Crystal record: CsKNa2Mg4As4 (I4mm)

CsKNa2Mg4As4 was derived from KNaMg2Bi2 (P4mm) by replacing 50% of the K by Cs in an ordered pattern, then replacing Bi by As.

VASP relaxed the cell in HSE06, with PBE PAW potentials (Na_pv, Mg, K_sv, As, Cs_sv), a 450 eV cutoff, Gaussian smearing of 0.02 eV, 25% exact exchange screened at 0.2 1/Å, and energies, forces and stresses corrected to twice the k-points along each axis by r2SCAN's change. A copy was also relaxed with r2SCAN (VASP) and the machine-learned potential PET-OMAD-S.

Computing times, on virtual CPUs of a shared Intel Xeon server
Method | k-points | One run
HSE06 (VASP) | 3×3×3 | 4.8 min on 8 CPUs
r2SCAN (VASP) | 4×4×4 | 4.5 min on 1 CPU
mBJ (VASP) | 4×4×4 | 4.9 min on 1 CPU
TASK (VASP) | 4×4×4 | 4 min on 1 CPU
PBE0 (VASP) | 2×2×2 | 1.9 min on 2 CPUs
PET-OMAD-S | n/a | under 1 s on 1 CPU
One run is the wall time to compute the 12-atom cell from scratch, at fixed geometry with those k-points, plus any analysis of its bands, orbitals and charges, which differs between methods. Semilocal runs correct the energies, forces and stresses of HSE06 (VASP) for a coarse k-mesh, and a single run's time leaves them out.

The HSE06 k-mesh is coarse, which can put its gap about 0.05 eV off.

The crystal is tetragonal (I4mm). Its primitive cell in extended XYZ format, in Å:
12
Lattice="-4.4607 4.4607 0 -4.4607 -4.4607 0 4.4607 0 8.2806" pbc="T T T"
Na -2.23 -2.23 2.852
Na -2.23 2.23 2.852
Mg 2.237 0 5.256
Mg -2.237 0 5.256
Mg 0 2.237 5.256
Mg 0 -2.237 5.256
Cs 0 0 0.159
K 0 0 8.243
As 0 0 3.724
As -4.461 0 3.615
As -2.23 -2.23 6.715
As -2.23 2.23 6.715

At 0 K, PET-OMAD-S finds no imaginary vibration in a supercell of 48 atoms.

Band gap (eV): HSE06 gives 1.46, r2SCAN gives 1.31
Formation energy (eV/atom): HSE06 gives −0.729, r2SCAN gives −0.785, PET-OMAD-S gives −0.627
Volume per atom (Å³): HSE06 gives 27.46, r2SCAN gives 27.37, PET-OMAD-S gives 26.67
Bulk modulus (GPa): PET-OMAD-S gives 22
Harmonic-mean electron mass (m_e): HSE06 gives 0.162, r2SCAN gives 0.172

In HSE06 the conduction edge is mainly As s and Na s. TASK in the program VASP disagrees on the band gap, giving 2.82 eV. mBJ in the program VASP disagrees on the band gap, giving 2.16 eV.